Relaxed structures: NpCo2

The amount of La in NpCo2 was varied, by putting it in place of one Np atom in cells of 24 and 12 atoms. In each cell the atoms and the lattice relaxed.

La substituting for Np in NpCo2 (Fd-3m), 12.5% La, spin-polarized, relaxed in PBEsol:
{"group": "P-43m", "cell": {"a": 6.845}, "sites": [["Co", "4e", 0.1252, 0.1252, 0.1252], ["Co", "12i", 0.1185, 0.3725, 0.3725], ["La", "1b", 0.5, 0.5, 0.5], ["Np", "3d", 0, 0, 0.5], ["Np", "4e", 0.2422, 0.2422, 0.7578]]}

La substituting for Np in NpCo2 (Fd-3m), 25% La, spin-polarized, relaxed in PBEsol:
{"group": "P-4m2", "cell": {"a": 4.872, "c": 6.896}, "sites": [["Co", "4j", 0, 0.2539, 0.3798], ["Co", "4k", 0.2588, 0.5, 0.1302], ["La", "1a", 0, 0, 0], ["Np", "1c", 0.5, 0.5, 0.5], ["Np", "2g", 0, 0.5, 0.7299]]}
